Trigonal ZrSi4C3Ge2 from first principles

ZrSi4C3Ge2 was built from SnSi4C3Ge2 (P3m1; itself made from SiC by substitution) by replacing Sn by Zr.

How was it computed?
We optimised the atoms and lattice with plane-wave rev-vdW-DF2 in VASP, keeping the symmetry.

Computing times, on virtual CPUs of a shared server
Method | k-points | One run
rev-vdW-DF2 (VASP) | 11×11×2 | 2.2 min on 2 CPUs
One run is the wall time to compute the 10-atom cell from scratch, at fixed geometry with those k-points, plus any analysis of its bands, orbitals and charges, which differs between methods.

A machine-learned potential finds that this structure, once disturbed, distorts and gains at least 70 meV per atom. The density of states is a broadened average over interpolated bands, and can be 20% or more from the value at the Fermi level itself. The formation energy's elemental references include diamond-cubic C.

Where are the atoms?
The crystal is trigonal (P3m1). Its primitive cell in POSCAR format:
ZrSi4C3Ge2
1.0
3.0707 0 0
-1.5353 2.6593 0
0 0 17.5658
C Si Ge Zr
3 4 2 1
Direct
0 0 0.8991
0 0 0.6116
0.3333 0.6667 0.7547
0 0 0.7891
0.3333 0.6667 0.934
0.6667 0.3333 0.2044
0.3333 0.6667 0.6442
0.6667 0.3333 0.3505
0.3333 0.6667 0.0766
0 0 0.4858

What does the calculation predict?
Property | rev-vdW-DF2
Formation energy (eV/atom) | 0.038
Volume per atom (Å³) | 14.34
Density of states at E_F (states/eV per atom) | 0.29

It has no band gap in rev-vdW-DF2. The tight-binding model GFN1-xTB has no result, as it relaxes the crystal to another structure.

What is known of its stability?
In rev-vdW-DF2 it is unstable against its elements.